Relaxed structures: GaAlB2N4

In GaAlB2N4, one Ga atom in 4 was replaced by Zn or Cd. All runs used one cell of 32 atoms, in which the atoms and the lattice relaxed.

Zn substituting for Ga in GaAlB2N4 (P3m1), 1 in 4, relaxed in PBE (VASP):
{"group": "P3m1", "cell": {"a": 5.737, "c": 9.58}, "sites": [["Al", "1a", 0, 0, 0.4975], ["Al", "3d", 0.5003, 0.0006, 0.4975], ["B", "1c", "2/3", "1/3", 0.2603], ["B", "1c", "2/3", "1/3", 0.752], ["B", "3d", 0.1639, 0.3279, 0.2627], ["B", "3d", 0.1668, 0.3337, 0.7526], ["Ga", "3d", 0.5001, 0.0001, 0.002], ["N", "1a", 0, 0, 0.2129], ["N", "1a", 0, 0, 0.6962], ["N", "1c", "2/3", "1/3", 0.4196], ["N", "1c", "2/3", "1/3", 0.911], ["N", "3d", 0.1671, 0.3343, 0.4217], ["N", "3d", 0.168, 0.336, 0.9089], ["N", "3d", 0.5007, 0.0014, 0.2058], ["N", "3d", 0.5009, 0.0018, 0.6956], ["Zn", "1a", 0, 0, 0.0101]]}

Cd substituting for Ga in GaAlB2N4 (P3m1), 1 in 4, spin-polarized, relaxed in PBE (VASP):
{"group": "P3m1", "cell": {"a": 5.777, "c": 9.689}, "sites": [["Al", "1a", 0, 0, 0.4977], ["Al", "3d", 0.5011, 0.0022, 0.4977], ["B", "1c", "2/3", "1/3", 0.2602], ["B", "1c", "2/3", "1/3", 0.7508], ["B", "3d", 0.1637, 0.3275, 0.2677], ["B", "3d", 0.1688, 0.3377, 0.749], ["Cd", "1a", 0, 0, 0.0176], ["Ga", "3d", 0.5005, 0.001, 0.0003], ["N", "1a", 0, 0, 0.2291], ["N", "1a", 0, 0, 0.6951], ["N", "1c", "2/3", "1/3", 0.4185], ["N", "1c", "2/3", "1/3", 0.9098], ["N", "3d", 0.1683, 0.3366, 0.4244], ["N", "3d", 0.1767, 0.3535, 0.902], ["N", "3d", 0.501, 0.002, 0.2063], ["N", "3d", 0.5018, 0.0036, 0.6929]]}
